MgGeNSb (P3m1)

The starting structure is that of AlN (P6_3mc), with Al replaced by equal parts of Mg and Ge and half of the N replaced by Sb in one ordered arrangement.

How was it computed?
PBEsol: plane-wave DFT (our DFT code), gave the structure
MACE-MPA-0: machine-learned potential, relaxed for itself
r2SCAN: meta-GGA DFT (our DFT code), relaxed for itself
PBE: plane-wave DFT (VASP), relaxed for itself

Computing times, on virtual CPUs of a shared Intel Xeon (Granite Rapids) server
Method | k-points | One run
PBEsol (our DFT code) | 11×11×5 | 38 s on 1 CPU
PBE (VASP) | 11×11×5 | not given
r2SCAN (our DFT code) | 11×11×5 | 27 s on 1 CPU
MACE-MPA-0 | n/a | under 1 s on 1 CPU
One run is the wall time to compute the 4-atom cell from scratch, at fixed geometry with those k-points, plus any analysis of its bands, orbitals and charges, which differs between methods.

The density of states is a broadened average over interpolated bands, and can be 20% or more from the value at the Fermi level itself.

Where are the atoms?
The crystal is trigonal (P3m1). Its primitive cell in POSCAR format:
MgGeNSb
1.0
1.8945 3.2813 0
1.8945 -3.2813 0
0 0 -6.5862
N Mg Ge Sb
1 1 1 1
Direct
0 0 0.1311
0.6667 0.3333 0.0777
0 0 0.4104
0.6667 0.3333 0.6209

What does the calculation predict?
Property | Method and value
Band gap (eV) | PBEsol gives 0.00, r2SCAN gives 0.23, PBE gives 0.00
Formation energy (eV/atom) | PBEsol gives −0.156, MACE-MPA-0 gives −0.216, r2SCAN gives −0.207, PBE gives −0.120
Volume per atom (Å³) | PBEsol gives 20.47, MACE-MPA-0 gives 21.20, r2SCAN gives 20.71, PBE gives 21.31
Bulk modulus (GPa) | PBEsol gives 55, MACE-MPA-0 gives 49
Density of states at E_F (states/eV per atom) | PBEsol gives 0.10, PBE gives 0.08
Shear modulus (GPa) | PBEsol gives 21, MACE-MPA-0 gives 24

It has no band gap in PBEsol. Local-orbital PBE+D3 in the program CP2K has no result, as it failed a test of convergence.

What is known of its stability?
At 0 K, PBEsol finds no imaginary vibration at the zone centre.